Relaxed structures: Mo3Al

The amount of Mn in Mo3Al was varied, by putting it in place of one Al atom in cells of 32 and 16 atoms. In each cell the atoms and the lattice relaxed.

Mo3Al (Pm-3n), relaxed in SCAN (VASP):
{"group": "Pm-3n", "cell": {"a": 4.934}, "sites": [["Al", "2a", 0, 0, 0], ["Mo", "6c", 0, 0.5, 0.25]]}

Mn substituting for Al in Mo3Al (Pm-3n), 12.5% Mn, spin-polarized, relaxed in PBE (VASP):
{"group": "Im-3", "cell": {"a": 9.936}, "sites": [["Al", "6b", 0, 0, 0.5], ["Al", "8c", 0.25, 0.25, 0.25], ["Mn", "2a", 0, 0, 0], ["Mo", "24g", 0, 0.1245, 0.2487], ["Mo", "24g", 0, 0.3748, 0.249]]}

Mn substituting for Al in Mo3Al (Pm-3n), 25% Mn, spin-polarized, relaxed in PBE (VASP):
{"group": "Fm-3", "cell": {"a": 9.931}, "sites": [["Al", "4a", 0, 0, 0], ["Al", "8c", 0.25, 0.25, 0.25], ["Mn", "4b", 0, 0, 0.5], ["Mo", "48h", 0, 0.2486, 0.3751]]}

Mn substituting for Al in Mo3Al (Pm-3n), 25% Mn, spin-polarized, relaxed in SCAN (VASP) (doubtful):
{"group": "Fm-3", "cell": {"a": 9.877}, "sites": [["Al", "4a", 0, 0, 0], ["Al", "8c", 0.25, 0.25, 0.25], ["Mn", "4b", 0, 0, 0.5], ["Mo", "48h", 0, 0.2494, 0.3751]]}
